Relaxed structures from a DFT study of interstitial Ru in BN (P63/mmc)

They can include metastable forms and reference structures, such as a clean host or a free molecule. Learned potentials proposed many of the starting structures, and made any amorphous part.

A periodic cell (B48N48Ru, charge -1, net moment 1 μB), relaxed in HSE06:
97
Lattice="3.7508 -6.4965 6.5286 -7.5016 0 6.5286 -5.001 -8.662 0" pbc="T T T"
B -3.757 -9.364 1.739
N -5 -5.767 1.678
N -2.492 -5.76 1.701
B -3.749 -5.05 1.68
B -1.244 -5.039 1.681
N -3.754 -3.611 1.677
N -1.248 -3.601 1.737
B -4.99 -7.211 1.774
B -2.493 -7.204 1.761
B -2.508 -2.887 1.762
B 0.008 -2.878 1.767
B -1.263 -0.75 1.845
N -6.253 -7.935 1.868
N -3.728 -7.906 1.908
N -2.534 -1.461 1.869
N 0.021 -1.452 1.996
N -2.498 -11.537 4.845
B -6.257 -3.616 4.797
N -5.005 -2.886 4.843
B -5.006 -1.44 4.822
B -3.749 -12.268 4.891
N -5.002 -11.542 4.943
B -7.506 -10.101 4.94
B -5 -10.1 4.949
B -2.497 -10.1 4.897
N -8.757 -9.379 4.909
N -1.246 -9.373 4.888
B -8.755 -7.935 4.897
B -6.252 -7.939 4.944
B -3.748 -7.936 4.941
B -1.243 -7.929 4.913
N -7.502 -7.217 4.924
N -5.001 -7.217 4.946
N -2.497 -7.211 4.943
N 0.005 -7.207 4.885
B -7.503 -5.775 4.88
B -5.001 -5.775 4.916
B -2.498 -5.768 4.936
B 0.013 -5.76 4.904
N -6.25 -5.059 4.871
N -3.752 -5.049 4.921
N -1.249 -5.046 4.934
N 1.252 -5.038 4.88
B -3.755 -3.604 4.908
B -1.25 -3.603 4.943
N -2.504 -2.882 4.943
N -6.254 -9.381 4.965
N -3.748 -9.377 4.951
Ru 3.446 -6.915 6.526
N -6.246 -12.268 8.127
B -7.496 -11.543 8.117
B -4.995 -11.548 8.132
N -7.494 -10.099 8.125
N -4.997 -10.104 8.109
N -2.5 -10.103 8.122
B -6.245 -9.377 8.114
B -3.747 -9.379 8.107
N -6.247 -7.933 8.109
N -3.75 -7.936 8.092
B -4.997 -7.209 8.099
B -2.5 -7.214 8.122
N -4.996 -5.766 8.093
N -2.496 -5.771 8.114
B -1.244 -5.052 8.149
B -6.244 -5.04 8.139
B -3.746 -5.044 8.112
N -3.744 -3.6 8.107
B -4.994 -2.87 8.147
N -3.746 -12.271 8.171
B -2.496 -11.546 8.161
N -9.991 -10.096 8.174
B -8.749 -9.377 8.164
B -1.25 -9.383 8.162
N -8.743 -7.93 8.201
N -1.256 -7.941 8.168
B -7.498 -7.209 8.153
N -7.494 -5.764 8.163
N 0.002 -5.776 8.221
N -6.244 -3.599 8.172
B -3.748 -13.715 8.251
B -0.004 -7.226 8.262
N -8.729 -13.669 11.102
N -5.016 -7.207 11.068
N -3.749 -9.416 11.205
B -3.766 -7.961 11.217
N -2.496 -7.212 11.206
B -7.504 -14.416 11.264
B -8.743 -12.256 11.266
N -7.492 -11.532 11.338
B -4.998 -10.111 11.297
N -6.245 -9.378 11.325
B -6.245 -7.929 11.303
B -4.968 -5.767 11.346
N -6.246 -13.708 11.369
B -6.251 -12.266 11.362
N -5 -11.552 11.368
B -7.493 -10.093 11.37

A periodic cell (B48N48Ru, charge -2), relaxed in HSE06:
97
Lattice="3.7508 -6.4965 6.5286 -7.5016 0 6.5286 -5.001 -8.662 0" pbc="T T T"
N -4.996 -5.774 1.612
B -3.751 -5.055 1.643
B -3.761 -9.376 1.691
B -5.002 -7.236 1.692
B -2.49 -7.211 1.69
N -2.49 -5.763 1.662
B -1.242 -5.036 1.674
N -3.755 -3.615 1.683
N -3.721 -7.924 1.788
N -1.249 -3.6 1.754
B -2.515 -2.886 1.819
B 0.006 -2.87 1.752
B -1.292 -0.746 1.863
N -6.25 -7.925 1.971
N -2.554 -1.474 2.002
N 0.017 -1.447 1.967
B -3.758 -12.269 4.845
N -2.499 -11.541 4.824
N 1.228 -5.026 4.808
B -6.259 -3.615 4.829
N -5.002 -2.887 4.834
B -5 -1.431 4.751
N -5.011 -11.542 4.919
B -7.506 -10.103 4.921
B -5.003 -10.103 4.932
B -2.494 -10.106 4.893
N -8.745 -9.377 4.874
N -3.749 -9.383 4.941
N -1.244 -9.378 4.908
B -8.752 -7.937 4.86
B -6.251 -7.943 4.932
B -3.746 -7.942 4.934
B -1.236 -7.931 4.929
N -7.498 -7.221 4.921
N -4.999 -7.223 4.944
N -2.498 -7.215 4.932
N 0.001 -7.205 4.922
B -7.501 -5.779 4.892
B -5.003 -5.782 4.914
B -2.504 -5.772 4.924
B 0.005 -5.759 4.882
N -6.248 -5.065 4.883
N -3.756 -5.053 4.915
N -1.26 -5.047 4.913
B -3.762 -3.605 4.9
B -1.258 -3.606 4.924
N -2.508 -2.886 4.937
N -6.253 -9.384 4.965
Ru 3.167 -6.843 6.549
N -6.237 -12.267 8.122
B -7.486 -11.542 8.106
B -4.984 -11.548 8.13
B -2.486 -11.549 8.14
N -9.988 -10.097 8.131
N -7.486 -10.097 8.114
N -4.99 -10.102 8.117
N -2.497 -10.103 8.124
B -8.744 -9.377 8.133
B -6.237 -9.374 8.121
B -3.741 -9.375 8.123
N -6.24 -7.931 8.124
N -3.745 -7.932 8.106
B -7.489 -7.206 8.149
B -4.99 -7.205 8.125
B -2.495 -7.213 8.144
N -4.99 -5.761 8.101
N -2.489 -5.767 8.113
B -6.239 -5.036 8.142
B -3.737 -5.042 8.118
N -3.736 -3.597 8.092
B -4.989 -2.871 8.123
N -3.739 -12.271 8.161
B -1.248 -9.383 8.171
N -8.734 -7.932 8.167
N -1.255 -7.942 8.176
N -7.49 -5.762 8.157
B -1.232 -5.054 8.156
N -6.241 -3.594 8.155
B -3.736 -13.72 8.275
B -0.006 -7.232 8.325
N 0.006 -5.779 8.256
N -8.723 -13.673 11.076
N -5.001 -7.213 11.124
N -2.455 -7.208 11.09
B -7.493 -14.428 11.176
B -8.739 -12.266 11.248
N -6.239 -13.706 11.31
B -6.245 -12.267 11.35
N -7.489 -11.535 11.334
N -3.74 -9.412 11.317
N -4.994 -11.555 11.397
B -7.483 -10.094 11.41
B -4.986 -10.104 11.383
N -6.238 -9.382 11.432
B -6.217 -7.917 11.448
B -3.728 -7.928 11.397
B -4.978 -5.755 11.4

A periodic cell (B48N48Ru, charge +2), relaxed in DD-RSH-CAM:
97
Lattice="3.7508 -6.4965 6.5286 -7.5016 0 6.5286 -5.001 -8.662 0" pbc="T T T"
Ru -5.004 -8.653 0.008
B -2.472 -7.209 1.641
N -2.5 -5.78 1.642
B -1.244 -5.06 1.631
N -1.25 -3.612 1.641
B 0.001 -2.92 1.637
N -6.239 -7.95 1.676
N -3.763 -7.951 1.678
N -5 -5.762 1.738
B -3.745 -5.047 1.687
N -3.751 -3.613 1.675
B -2.507 -2.898 1.687
N -2.516 -1.454 1.737
N 0 -1.431 1.673
B -3.71 -9.41 1.783
B -5.001 -7.176 1.787
B -1.29 -0.747 1.784
N 1.234 -5.043 4.814
B -3.76 -12.259 4.875
N -5.003 -11.545 4.898
N -2.501 -11.549 4.914
B -7.497 -10.109 4.918
B -5.002 -10.103 4.92
B -2.503 -10.099 4.924
N -8.753 -9.384 4.91
N -6.251 -9.382 4.907
N -3.752 -9.382 4.911
N -1.252 -9.383 4.929
B -8.739 -7.94 4.867
B -6.25 -7.939 4.912
B -3.752 -7.938 4.922
B -1.259 -7.94 4.921
N -7.499 -7.217 4.884
N -5.001 -7.218 4.905
N -2.502 -7.217 4.913
N -0.001 -7.217 4.909
B -7.5 -5.774 4.878
B -5 -5.774 4.909
B -2.504 -5.773 4.914
B -0.016 -5.771 4.871
N -6.251 -5.054 4.889
N -3.752 -5.052 4.916
N -1.255 -5.051 4.899
B -6.246 -3.62 4.867
B -3.746 -3.613 4.918
B -1.253 -3.608 4.907
N -5.002 -2.886 4.91
N -2.501 -2.886 4.92
B -4.975 -1.459 4.91
B -5.001 -7.222 8.149
N -7.501 -5.779 8.145
B -6.251 -5.06 8.149
B -3.778 -13.702 8.165
N -6.252 -12.274 8.153
N -3.749 -12.275 8.165
B -7.501 -11.552 8.166
B -5.006 -11.549 8.155
B -2.506 -11.54 8.208
N -7.496 -10.109 8.174
N -5 -10.11 8.156
N -2.502 -10.107 8.184
B -8.736 -9.391 8.203
B -6.247 -9.387 8.158
B -3.753 -9.386 8.163
B -1.253 -9.386 8.196
N -8.752 -7.945 8.166
N -6.25 -7.943 8.159
N -3.752 -7.943 8.166
N -1.255 -7.943 8.189
B -7.495 -7.222 8.152
B -2.504 -7.221 8.16
B -0.015 -7.222 8.207
N -5.003 -5.778 8.16
N -2.501 -5.778 8.164
N 0 -5.778 8.164
B -3.751 -5.059 8.152
B -1.255 -5.051 8.155
N -6.252 -3.61 8.161
N -3.749 -3.617 8.175
B -4.991 -2.901 8.199
N -9.987 -10.118 8.261
B -7.463 -14.414 11.293
N -6.237 -13.706 11.339
N -3.752 -9.399 11.339
B -3.752 -7.985 11.292
B -5.043 -5.75 11.293
N -8.753 -13.729 11.402
B -6.247 -12.262 11.389
B -8.755 -12.241 11.439
N -7.504 -11.549 11.435
N -5.002 -11.549 11.401
B -7.509 -10.101 11.445
B -5.007 -10.114 11.389
N -6.253 -9.381 11.434
B -6.28 -7.953 11.435
N -4.99 -7.21 11.401
N -2.515 -7.21 11.403

A periodic cell (B48N48Ru, charge +1, net moment 1 μB), relaxed in DD-RSH-CAM:
97
Lattice="3.7508 -6.4965 6.5286 -7.5016 0 6.5286 -5.001 -8.662 0" pbc="T T T"
Ru -5.002 -8.664 0.009
N -6.242 -7.954 1.73
N -3.762 -7.956 1.734
B -2.487 -7.216 1.663
N -5.002 -5.759 1.731
N -2.504 -5.782 1.664
B -1.249 -5.059 1.672
B -3.749 -5.048 1.693
N -3.752 -3.61 1.685
N -1.253 -3.618 1.728
B -2.505 -2.896 1.729
B -3.734 -9.42 1.83
B -5.002 -7.185 1.778
B 0 -2.914 1.789
N -2.513 -1.454 1.764
B -1.266 -0.756 1.834
N 0 -1.468 1.929
B -3.757 -12.261 4.85
N -2.502 -11.545 4.841
N 1.236 -5.042 4.797
N -5.006 -11.55 4.916
B -7.501 -10.11 4.937
B -5.003 -10.108 4.939
B -2.502 -10.103 4.901
N -8.757 -9.385 4.912
N -6.253 -9.386 4.943
N -3.752 -9.385 4.934
N -1.25 -9.382 4.906
B -8.748 -7.94 4.869
B -6.252 -7.944 4.938
B -3.751 -7.943 4.944
B -1.253 -7.941 4.917
N -7.501 -7.221 4.9
N -5.001 -7.223 4.937
N -2.501 -7.221 4.928
N 0.003 -7.217 4.9
B -7.502 -5.778 4.889
B -5.002 -5.78 4.93
B -2.503 -5.777 4.93
B -0.008 -5.771 4.874
N -6.251 -5.058 4.905
N -3.754 -5.057 4.933
N -1.254 -5.054 4.916
B -6.25 -3.621 4.877
B -3.751 -3.615 4.931
B -1.255 -3.61 4.927
N -5.005 -2.887 4.91
N -2.506 -2.889 4.941
B -4.988 -1.453 4.898
N -6.248 -12.271 8.134
B -7.498 -11.55 8.148
B -5.002 -11.546 8.143
N -4.999 -10.104 8.142
B -6.249 -9.383 8.145
B -3.751 -9.381 8.145
N -6.252 -7.939 8.146
N -3.751 -7.938 8.138
B -5.001 -7.217 8.13
B -2.501 -7.216 8.136
N -5.002 -5.775 8.14
N -2.499 -5.774 8.131
B -3.75 -5.054 8.135
B -1.251 -5.05 8.137
B -3.765 -13.708 8.176
N -3.748 -12.274 8.165
B -2.503 -11.54 8.197
N -7.498 -10.106 8.159
N -2.501 -10.102 8.17
B -8.745 -9.39 8.2
B -1.251 -9.382 8.186
N -8.756 -7.944 8.174
N -1.252 -7.939 8.174
B -7.5 -7.22 8.157
B -0.005 -7.221 8.205
N -7.503 -5.779 8.168
N 0.004 -5.776 8.162
B -6.251 -5.057 8.173
N -6.25 -3.615 8.234
N -3.747 -3.612 8.158
B -4.995 -2.899 8.224
N -9.99 -10.119 8.277
N -8.753 -13.693 11.145
B -7.487 -14.405 11.24
B -5.02 -5.74 11.245
N -6.24 -13.706 11.31
B -6.249 -12.264 11.345
B -8.753 -12.247 11.285
N -7.5 -11.543 11.346
N -3.751 -9.402 11.343
B -3.751 -7.977 11.296
N -4.99 -7.204 11.341
N -2.511 -7.207 11.344
N -5.001 -11.55 11.389
B -7.503 -10.101 11.402
B -5.004 -10.113 11.381
N -6.249 -9.378 11.41
B -6.265 -7.944 11.412

A periodic cell (B48N48Ru, net moment 2 μB), relaxed in DD-RSH-CAM:
97
Lattice="3.7508 -6.4965 6.5286 -7.5016 0 6.5286 -5.001 -8.662 0" pbc="T T T"
B -2.491 -7.212 1.747
N -5.003 -5.76 1.749
N -2.5 -5.772 1.697
B -1.25 -5.051 1.664
B -3.752 -5.049 1.702
N -3.752 -3.608 1.665
N -1.252 -3.608 1.694
B -2.504 -2.887 1.698
B 0.001 -2.896 1.743
N -2.512 -1.449 1.742
B -3.734 -9.391 1.821
B -5.001 -7.201 1.825
B -1.264 -0.729 1.822
N -6.263 -7.932 1.89
N -3.74 -7.933 1.892
N 0.001 -1.455 1.891
N -0.002 -7.216 4.849
B -0.006 -5.77 4.85
N 1.236 -5.044 4.788
B -6.252 -3.614 4.842
N -5.002 -2.887 4.849
B -4.993 -1.447 4.788
B -3.758 -12.268 4.857
N -5.004 -11.545 4.916
N -2.503 -11.548 4.857
B -7.503 -10.104 4.913
B -5.003 -10.103 4.94
B -2.501 -10.105 4.908
N -8.752 -9.381 4.86
N -6.254 -9.382 4.945
N -3.75 -9.384 4.945
N -1.251 -9.382 4.898
B -8.749 -7.936 4.853
B -6.251 -7.939 4.939
B -3.751 -7.94 4.948
B -1.252 -7.939 4.901
N -7.5 -7.217 4.909
N -2.501 -7.217 4.934
B -7.502 -5.774 4.892
B -5.002 -5.775 4.928
B -2.503 -5.774 4.926
N -6.251 -5.055 4.9
N -3.752 -5.052 4.926
N -1.255 -5.05 4.905
B -3.752 -3.609 4.902
B -1.253 -3.607 4.917
N -2.503 -2.885 4.919
N -5 -7.217 4.95
Ru 3.75 -6.495 6.527
N -6.25 -12.272 8.134
B -7.5 -11.55 8.137
N -7.499 -10.106 8.149
N -5.001 -10.105 8.127
B -6.25 -9.383 8.128
B -3.751 -9.381 8.125
N -6.252 -7.94 8.12
N -3.753 -7.939 8.104
N -1.253 -7.94 8.145
B -5.002 -7.216 8.106
B -2.502 -7.218 8.115
N -5.002 -5.773 8.109
N -2.499 -5.774 8.108
B -6.251 -5.051 8.146
B -3.75 -5.054 8.114
B -1.249 -5.053 8.14
N -3.748 -3.611 8.138
N -3.751 -12.269 8.205
B -5.001 -11.548 8.151
B -2.501 -11.543 8.211
N -2.502 -10.102 8.154
B -8.747 -9.386 8.204
B -1.251 -9.383 8.162
N -8.751 -7.941 8.205
B -7.501 -7.218 8.153
B -0.004 -7.221 8.2
N -7.502 -5.774 8.155
N 0 -5.776 8.193
N -6.249 -3.608 8.197
B -4.995 -2.889 8.197
B -3.759 -13.709 8.266
N -9.989 -10.113 8.266
B -7.489 -14.428 11.232
N -8.754 -13.701 11.163
B -3.752 -7.956 11.229
N -5.013 -7.223 11.162
N -2.49 -7.224 11.163
B -5.018 -5.765 11.233
N -6.241 -13.708 11.311
B -8.754 -12.26 11.31
N -3.75 -9.396 11.304
B -6.262 -7.944 11.307
B -6.248 -12.269 11.355
N -7.501 -11.548 11.36
N -5.001 -11.548 11.389
B -7.503 -10.105 11.389
B -5 -10.107 11.352
N -6.253 -9.385 11.357

A periodic cell (B48N48Ru, charge -1, net moment 1 μB), relaxed in DD-RSH-CAM:
97
Lattice="3.7508 -6.4965 6.5286 -7.5016 0 6.5286 -5.001 -8.662 0" pbc="T T T"
N -4.998 -5.763 1.7
N -2.494 -5.761 1.704
B -3.748 -5.047 1.694
B -1.244 -5.04 1.687
N -3.755 -3.608 1.683
N -1.248 -3.602 1.738
B -3.755 -9.368 1.75
B -4.992 -7.207 1.787
B -2.494 -7.205 1.756
B -2.507 -2.887 1.761
B 0.009 -2.881 1.765
N -2.531 -1.461 1.85
B -1.26 -0.748 1.816
N -6.253 -7.931 1.864
N -3.73 -7.908 1.893
N 0.021 -1.454 1.977
N -2.499 -11.537 4.845
B -6.257 -3.615 4.804
N -5.005 -2.884 4.845
B -5.006 -1.438 4.812
B -3.749 -12.269 4.884
N -5.002 -11.542 4.934
B -7.505 -10.101 4.925
B -5 -10.101 4.934
B -2.498 -10.1 4.894
N -8.755 -9.38 4.892
N -3.749 -9.378 4.945
N -1.246 -9.374 4.883
B -8.755 -7.937 4.877
B -6.251 -7.938 4.932
B -3.747 -7.937 4.934
B -1.243 -7.931 4.904
N -7.502 -7.219 4.912
N -4.999 -7.217 4.94
N -2.497 -7.211 4.936
N 0.003 -7.208 4.872
B -7.5 -5.777 4.875
B -5 -5.775 4.915
B -2.497 -5.768 4.93
B 0.011 -5.76 4.892
N -6.249 -5.058 4.875
N -3.751 -5.049 4.919
N -1.25 -5.044 4.926
N 1.25 -5.038 4.872
B -3.756 -3.604 4.903
B -1.251 -3.602 4.934
N -2.505 -2.882 4.933
N -6.253 -9.38 4.952
Ru 3.44 -6.871 6.52
N -6.245 -12.269 8.131
B -7.496 -11.545 8.122
B -4.996 -11.546 8.139
N -7.496 -10.101 8.129
N -4.998 -10.101 8.117
N -2.501 -10.104 8.138
B -6.248 -9.378 8.12
B -3.748 -9.379 8.12
N -6.247 -7.934 8.116
N -3.749 -7.937 8.103
B -4.996 -7.21 8.114
B -2.499 -7.216 8.132
N -4.996 -5.768 8.103
N -2.495 -5.772 8.12
B -3.745 -5.046 8.125
N -3.744 -3.602 8.115
N -3.748 -12.268 8.181
B -2.497 -11.546 8.181
N -9.99 -10.099 8.185
B -8.75 -9.378 8.168
B -1.251 -9.382 8.173
N -8.744 -7.931 8.199
N -1.254 -7.94 8.171
B -7.497 -7.21 8.158
N -7.495 -5.766 8.169
N 0.003 -5.775 8.216
B -1.243 -5.053 8.151
B -6.244 -5.044 8.15
N -6.243 -3.603 8.185
B -4.993 -2.874 8.161
B -3.747 -13.712 8.254
B -0.002 -7.225 8.257
N -8.729 -13.669 11.104
N -5.017 -7.212 11.084
B -7.502 -14.415 11.247
N -3.75 -9.416 11.227
B -3.767 -7.959 11.239
N -2.495 -7.211 11.206
N -6.245 -13.707 11.347
B -8.744 -12.257 11.266
N -7.492 -11.535 11.335
B -4.997 -10.113 11.303
N -6.246 -9.381 11.326
B -6.247 -7.932 11.306
B -4.969 -5.769 11.349
B -6.249 -12.266 11.35
N -4.997 -11.554 11.368
B -7.494 -10.096 11.365

A periodic cell (B48N48Ru, charge -2), relaxed in DD-RSH-CAM:
97
Lattice="3.7508 -6.4965 6.5286 -7.5016 0 6.5286 -5.001 -8.662 0" pbc="T T T"
N -4.997 -5.771 1.643
B -3.757 -9.377 1.711
B -5.003 -7.23 1.719
B -2.492 -7.211 1.7
N -2.489 -5.765 1.673
B -3.75 -5.055 1.66
B -1.242 -5.037 1.677
N -3.755 -3.616 1.691
N -1.246 -3.601 1.748
B 0.009 -2.869 1.747
N -3.725 -7.924 1.8
B -2.513 -2.888 1.807
B -1.296 -0.748 1.812
N -6.249 -7.926 1.949
N 0.018 -1.445 1.945
N -2.555 -1.476 1.975
B -3.758 -12.27 4.845
N -2.498 -11.542 4.827
N 1.226 -5.026 4.809
B -6.259 -3.614 4.829
N -5.001 -2.887 4.833
B -5.001 -1.43 4.751
N -5.011 -11.54 4.909
B -7.504 -10.102 4.905
B -5.003 -10.103 4.92
B -2.494 -10.107 4.889
N -8.743 -9.378 4.862
N -6.252 -9.383 4.947
N -3.748 -9.383 4.932
N -1.244 -9.378 4.899
B -8.75 -7.938 4.851
B -6.25 -7.942 4.92
B -3.747 -7.942 4.927
B -1.237 -7.93 4.917
N -7.497 -7.22 4.907
N -4.998 -7.222 4.936
N -2.499 -7.215 4.927
N 0 -7.206 4.903
B -7.5 -5.778 4.884
B -5.003 -5.78 4.91
B -2.504 -5.771 4.92
B 0.004 -5.759 4.875
N -6.248 -5.064 4.88
N -3.756 -5.053 4.913
N -1.261 -5.046 4.907
B -3.761 -3.604 4.895
B -1.257 -3.605 4.915
N -2.507 -2.885 4.924
Ru 3.173 -6.842 6.536
N -6.238 -12.266 8.131
B -7.487 -11.541 8.116
B -4.986 -11.546 8.139
N -7.488 -10.096 8.121
N -4.991 -10.1 8.123
N -2.497 -10.103 8.139
B -8.744 -9.376 8.146
B -6.239 -9.373 8.126
B -3.741 -9.375 8.134
N -6.24 -7.93 8.127
N -3.745 -7.933 8.116
B -4.989 -7.206 8.131
N -4.989 -5.763 8.112
N -2.488 -5.768 8.126
B -3.737 -5.043 8.131
N -3.736 -3.598 8.107
B -4.988 -2.872 8.139
N -3.742 -12.269 8.174
B -2.489 -11.549 8.159
N -9.987 -10.097 8.155
B -1.248 -9.384 8.181
N -8.736 -7.931 8.173
N -1.255 -7.943 8.184
B -7.49 -7.206 8.154
B -2.495 -7.214 8.155
N -7.489 -5.762 8.161
B -1.233 -5.054 8.164
B -6.237 -5.037 8.151
N -6.239 -3.596 8.166
B -3.735 -13.719 8.272
B -0.006 -7.232 8.316
N 0.006 -5.778 8.252
N -8.722 -13.675 11.092
N -5.003 -7.214 11.121
N -2.456 -7.207 11.101
B -7.491 -14.427 11.185
N -6.236 -13.706 11.308
B -8.738 -12.269 11.256
B -6.245 -12.267 11.347
N -7.489 -11.535 11.335
N -3.74 -9.414 11.315
N -4.995 -11.555 11.388
B -7.484 -10.095 11.4
B -4.986 -10.104 11.373
N -6.24 -9.382 11.41
B -6.22 -7.918 11.418
B -3.731 -7.929 11.403
B -4.98 -5.759 11.407

A periodic cell (B48N48Ru, charge +1, net moment 1 μB), relaxed in DD-RSH-CAM:
97
Lattice="3.7508 -6.4965 6.5286 -7.5016 0 6.5286 -5.001 -8.662 0" pbc="T T T"
N -1.247 -3.605 1.643
B 0.002 -2.901 1.642
N -6.234 -7.944 1.701
N -4.998 -5.76 1.745
N -2.495 -5.771 1.708
B -1.245 -5.053 1.651
B -3.745 -5.047 1.711
N -3.751 -3.609 1.665
B -2.505 -2.893 1.673
N -2.517 -1.451 1.712
N 0.006 -1.427 1.706
B -3.713 -9.384 1.811
B -4.981 -7.189 1.812
B -2.478 -7.207 1.773
B -1.281 -0.74 1.752
N -3.732 -7.932 1.902
N -0.006 -7.219 4.82
B -0.014 -5.775 4.823
N 1.234 -5.048 4.777
B -6.252 -3.615 4.848
B -3.757 -12.269 4.858
N -2.5 -11.554 4.889
N -5.002 -11.548 4.896
B -7.499 -10.106 4.916
B -5 -10.105 4.921
B -2.502 -10.105 4.908
N -8.756 -9.384 4.896
N -6.25 -9.383 4.917
N -3.749 -9.383 4.92
N -1.253 -9.385 4.894
B -8.742 -7.94 4.862
B -6.248 -7.939 4.919
B -3.75 -7.938 4.923
B -1.255 -7.941 4.881
N -7.498 -7.218 4.887
N -5 -7.217 4.92
N -2.501 -7.218 4.915
B -7.5 -5.774 4.873
B -4.999 -5.773 4.914
B -2.503 -5.775 4.91
N -6.251 -5.053 4.886
N -3.751 -5.051 4.915
N -1.255 -5.051 4.885
B -3.749 -3.61 4.908
B -1.253 -3.608 4.902
N -5.003 -2.885 4.889
N -2.502 -2.885 4.917
B -4.99 -1.454 4.879
N -6.25 -12.276 8.125
B -7.499 -11.552 8.14
B -5.004 -11.549 8.136
N -5.002 -10.109 8.13
B -6.25 -9.387 8.134
B -3.753 -9.387 8.128
N -6.252 -7.943 8.13
N -3.752 -7.943 8.124
B -5.003 -7.222 8.121
B -2.504 -7.221 8.122
N -7.5 -5.775 8.148
N -5.003 -5.777 8.122
N -2.504 -5.778 8.123
N 0.003 -5.775 8.146
B -6.251 -5.056 8.133
B -3.753 -5.054 8.119
B -1.254 -5.055 8.125
N -3.75 -3.611 8.145
B -3.762 -13.707 8.162
N -3.751 -12.276 8.153
B -2.502 -11.545 8.194
N -7.499 -10.11 8.159
N -2.502 -10.107 8.157
B -8.739 -9.385 8.219
B -1.253 -9.386 8.169
N -8.747 -7.94 8.222
N -1.254 -7.943 8.154
B -7.497 -7.219 8.162
B -0.011 -7.22 8.179
N -6.253 -3.607 8.152
B -4.996 -2.892 8.183
N -9.985 -10.113 8.264
N -5.021 -7.23 11.139
B -3.772 -7.971 11.228
B -5.039 -5.777 11.231
B -7.472 -14.421 11.289
N -8.758 -13.732 11.336
N -6.237 -13.709 11.329
B -5.007 -10.113 11.329
N -6.258 -9.39 11.332
N -3.754 -9.399 11.296
B -6.275 -7.954 11.268
N -2.518 -7.217 11.34
B -8.755 -12.258 11.399
B -6.248 -12.268 11.367
N -7.505 -11.555 11.398
N -5.002 -11.551 11.376
B -7.508 -10.107 11.39
Ru -3.751 -6.499 13.049

A periodic cell (B48N48Ru, charge +1, net moment 1 μB), relaxed in r2SCAN+rVV10:
97
Lattice="3.7508 -6.4965 6.5286 -7.5016 0 6.5286 -5.001 -8.662 0" pbc="T T T"
Ru -5 -8.661 0.008
N -1.248 -3.603 1.65
N -6.235 -7.941 1.74
N -2.495 -5.769 1.735
B -1.245 -5.051 1.659
B -3.745 -5.045 1.739
N -3.751 -3.607 1.684
B -2.505 -2.89 1.692
B 0.004 -2.901 1.653
N -2.517 -1.45 1.741
N 0.007 -1.428 1.742
B -2.476 -7.206 1.815
N -4.997 -5.759 1.782
B -1.281 -0.739 1.784
B -3.712 -9.38 1.853
B -4.978 -7.188 1.855
N -3.729 -7.928 1.972
N -0.005 -7.217 4.827
B -0.012 -5.772 4.829
N 1.234 -5.045 4.771
B -3.757 -12.268 4.875
N -2.5 -11.552 4.921
N -5.001 -11.545 4.921
B -7.5 -10.105 4.945
B -2.5 -10.103 4.948
N -8.756 -9.381 4.922
N -1.25 -9.384 4.93
B -8.741 -7.937 4.879
B -1.253 -7.939 4.912
N -7.495 -7.217 4.908
B -7.499 -5.774 4.891
B -4.999 -5.773 4.943
B -2.502 -5.772 4.939
N -6.25 -5.052 4.909
N -3.751 -5.049 4.947
N -1.254 -5.049 4.905
B -6.253 -3.614 4.862
B -3.749 -3.608 4.939
B -1.251 -3.607 4.925
N -5.004 -2.884 4.911
N -2.501 -2.884 4.946
B -4.989 -1.452 4.896
B -5 -10.103 4.958
N -6.25 -9.382 4.952
N -3.749 -9.383 4.963
B -6.246 -7.938 4.951
B -3.748 -7.938 4.967
N -4.998 -7.216 4.958
N -2.499 -7.216 4.955
N -6.25 -12.273 8.127
B -7.5 -11.55 8.148
B -5.002 -11.549 8.133
N -5 -10.108 8.125
B -6.248 -9.385 8.132
B -3.751 -9.384 8.128
N -6.252 -7.941 8.116
N -3.753 -7.941 8.114
B -5.003 -7.219 8.105
B -2.505 -7.219 8.122
N -7.501 -5.773 8.143
N -5.002 -5.774 8.11
N -2.501 -5.775 8.122
B -6.25 -5.054 8.125
B -3.751 -5.054 8.116
B -1.251 -5.052 8.128
B -3.762 -13.704 8.177
N -3.747 -12.273 8.161
B -2.498 -11.543 8.21
N -7.497 -10.108 8.167
N -2.501 -10.105 8.164
B -8.739 -9.385 8.244
B -1.252 -9.383 8.182
N -8.746 -7.94 8.245
N -1.255 -7.94 8.164
B -7.497 -7.218 8.16
B -0.01 -7.22 8.194
N 0.005 -5.775 8.151
N -6.251 -3.605 8.153
N -3.75 -3.611 8.154
B -4.994 -2.889 8.199
N -9.985 -10.112 8.302
N -5.021 -7.229 11.1
B -3.772 -7.969 11.217
B -5.039 -5.777 11.22
B -7.47 -14.418 11.288
N -8.758 -13.728 11.331
N -6.234 -13.707 11.332
B -5.006 -10.112 11.334
N -6.256 -9.388 11.338
N -3.754 -9.398 11.29
B -6.274 -7.951 11.258
N -2.516 -7.216 11.333
B -8.755 -12.256 11.421
B -6.245 -12.266 11.381
N -7.503 -11.554 11.423
N -4.999 -11.55 11.39
B -7.505 -10.106 11.414
